Relaxed structures: Ti2GeSi3

One point defect at a time was put into Ti2GeSi3: Si vacancy (next to 2 Ge, 3 Si and 5 Ti); Si-on-Ti antisite (next to 3 Ge and 7 Si); Ti vacancy (next to 2 Ge and 8 Si). The perfect cell has 36 atoms. Its lattice was held, and the atoms relaxed.

A neutral Si vacancy (next to 2 Ge, 3 Si and 5 Ti) in Ti2GeSi3 (C2), 36-atom cell, relaxed in PBEsol:
35
Lattice="0 8.2697 0 7.2224 4.1348 0.0021 2.405 -4.1348 -8.5633" pbc="T T T"
Ti 2.41 -0.004 -8.55
Ti 7.222 -0.014 -8.554
Si 7.212 2.778 -8.559
Ge 2.444 -2.799 -8.492
Si 4.797 -1.392 -8.536
Si 2.437 2.821 -8.548
Si 3.609 -0.828 -6.422
Si 6.008 0.684 -6.427
Ti 3.609 2.029 -6.422
Ti 8.365 2.104 -6.417
Si 5.924 3.479 -6.415
Si 8.433 4.819 -6.414
Ti 6.076 6.239 -6.425
Si 8.517 7.614 -6.427
Ge 4.775 5.471 -4.352
Ti 4.809 -0.004 -4.293
Ge 2.41 1.368 -4.276
Ge 7.199 1.368 -4.279
Si 4.782 2.821 -4.296
Ti 7.219 4.121 -4.287
Ti 2.408 4.153 -4.259
Si 2.422 6.877 -4.308
Si 7.229 6.913 -4.283
Si 1.208 7.56 -2.158
Ti 1.205 2.079 -2.138
Ti 6.018 2.102 -2.139
Si 3.605 3.426 -2.122
Si 1.191 4.824 -2.138
Si 6.018 4.877 -2.139
Ti 3.609 6.214 -2.142
Si 6.018 7.538 -2.139
Si 3.622 8.959 -2.143
Ge 2.403 5.503 -0.005
Ti 2.406 8.288 -0.022
Ge 4.838 9.638 0

A neutral Si-on-Ti antisite (next to 3 Ge and 7 Si) in Ti2GeSi3 (C2), 36-atom cell, relaxed in PBEsol:
36
Lattice="0 8.2697 0 7.2224 4.1348 0.0021 2.405 -4.1348 -8.5633" pbc="T T T"
Ti 7.229 0.011 -8.559
Ge 7.23 5.535 -8.545
Si 9.538 6.867 -8.539
Ti 3.642 2.117 -6.455
Si 3.624 -0.732 -6.43
Si 6.025 0.727 -6.413
Ti 8.438 2.083 -6.431
Si 6.024 3.427 -6.396
Si 3.662 4.85 -6.411
Si 8.424 4.841 -6.421
Ti 6.02 6.225 -6.393
Si 8.434 7.573 -6.404
Si 2.41 -1.317 -4.285
Ti 4.811 0.021 -4.292
Ge 2.425 1.387 -4.317
Ge 7.221 1.404 -4.28
Si 4.81 2.818 -4.277
Ti 2.409 4.156 -4.27
Ti 7.221 4.17 -4.28
Si 7.221 6.946 -4.28
Ge 4.795 5.522 -4.245
Si 1.196 -0.708 -2.166
Si 3.558 0.715 -2.151
Ti 1.2 2.09 -2.169
Si 6.009 7.573 -2.156
Ti 6.004 2.083 -2.129
Si 3.595 3.403 -2.132
Si 6.019 4.841 -2.139
Si 1.195 4.862 -2.149
Ti 3.578 6.252 -2.107
Si 2.407 2.78 0.001
Ge 2.407 5.31 0.001
Ge 7.212 5.535 -0.015
Si 4.904 6.867 -0.02
Si 2.407 7.934 0.001
Ti 7.214 8.281 -0.001

A neutral Ti vacancy (next to 2 Ge and 8 Si) in Ti2GeSi3 (C2), 36-atom cell, relaxed in PBEsol:
35
Lattice="0 8.2697 0 7.2224 4.1348 0.0021 2.405 -4.1348 -8.5633" pbc="T T T"
Si 4.812 -1.303 -8.558
Ti 7.218 0.008 -8.531
Si 2.462 2.732 -8.492
Ge 4.719 1.446 -8.428
Si 8.402 4.796 -6.453
Si 3.609 -0.779 -6.422
Si 6.039 0.661 -6.389
Ti 8.414 2.073 -6.424
Si 6.025 3.431 -6.44
Si 3.609 4.831 -6.422
Ti 6.027 6.208 -6.418
Si 8.416 7.566 -6.402
Ge 2.499 1.446 -4.416
Si 4.757 2.732 -4.352
Si 2.406 -1.303 -4.286
Ti 7.223 4.143 -4.311
Ti 2.409 4.163 -4.257
Ge 4.811 5.486 -4.281
Si 7.232 6.908 -4.274
Ti 4.816 8.246 -4.259
Ge 7.232 9.646 -4.265
Si 3.582 0.705 -2.173
Ti 1.214 2.073 -2.138
Ti 6.018 2.069 -2.139
Si 3.627 3.413 -2.138
Si 1.231 4.839 -2.107
Si 6.018 4.791 -2.139
Ti 3.599 6.208 -2.142
Si 1.186 7.547 -2.143
Si 6.018 7.548 -2.139
Ge 0.002 1.351 0.001
Si 4.804 6.908 -0.004
Ti 7.22 8.246 -0.02
Ti 2.404 8.298 -0.024
Ge 4.804 9.646 -0.014
